Relaxed structures: Bi2O2Se

In Bi2O2Se, every Bi atom was replaced by Al or Sc. Each began in the structure of Bi2O2Se, and the atoms and the lattice relaxed within its symmetry.

Al2O2Se (I4/mmm), unstable to distortion according to a learned potential, relaxed in PBE (VASP):
{"group": "I4/mmm", "cell": {"a": 3.45, "c": 10.623}, "sites": [["Al", "4e", 0, 0, 0.3292], ["O", "4d", 0, 0.5, 0.25], ["Se", "2a", 0, 0, 0]]}
